Computed properties of CdPbO2 (P21/m)

CdPbO2 was built from CdSnO2 (P21/m; itself made from SnO by substitution) by replacing Sn by Pb.

Structure relaxed by PBE+D3(BJ) in the program VASP. Also run on that structure: mBJ (VASP).

Computing times, on virtual CPUs of a shared server
Method | k-points | One run
PBE+D3(BJ) (VASP) | 8×11×5 | 3.3 min on 4 CPUs
mBJ (VASP) | 8×11×5 | 17 min on 4 CPUs
One run is the wall time to compute the 8-atom cell from scratch, at fixed geometry with those k-points, plus any analysis of its bands, orbitals and charges, which differs between methods.

The cell's proportions changed by 25% as it relaxed. Spin-orbit coupling is left out of the properties listed below, though the crystal holds Pb.

The crystal is monoclinic (P21/m). Its primitive cell in extended XYZ format, in Å:
8
Lattice="5.1483 0 -1.4664 0 4.0074 0 -2.4504 0 8.096" pbc="T T T"
O -0.272 1.002 3.217
O 2.97 3.006 3.413
O 2.881 1.002 5.661
O -0.183 3.006 0.969
Cd 3.874 3.006 1.384
Cd -1.176 1.002 5.246
Pb 1.678 3.006 5.369
Pb 1.02 1.002 1.261

Cd has 4 O at 2.17 to 2.27 Å; Pb has 4 O at 2.34 to 2.38 Å.

Property | PBE+D3(BJ) | mBJ
Band gap (eV) | 0.88 | 1.80
Formation energy (eV/atom) | −0.943 | n/a
Volume per atom (Å³) | 19.08 | n/a
Harmonic-mean electron mass (m_e) | 0.385 | 0.439
Harmonic-mean hole mass (m_e) | 0.85 | 1.20

In PBE+D3(BJ) the gap is direct; the valence edge is mainly O p; the conduction edge is mainly O p, Pb p and Cd s.